Relaxed structures: Na5LiS6

In Na5LiS6, every S atom was replaced by Se or Te. Each began in the structure of Na5LiS6, and the atoms and the lattice relaxed within its symmetry.

Na5LiSe6 (Amm2), held on the lattice of Na5LiS6, relaxed in PBEsol (GPAW):
{"group": "Amm2", "cell": {"a": 5.198, "b": 12.952, "c": 7.508}, "sites": [["Li", "2b", 0.5, 0, 0.6673], ["Na", "2a", 0, 0, 0.3151], ["Na", "4d", 0, 0.1755, 0.8415], ["Na", "4e", 0.5, 0.1667, 0.1672], ["Se", "4c", 0.2522, 0, 0.9784], ["Se", "8f", 0.2522, 0.1557, 0.5108]]}
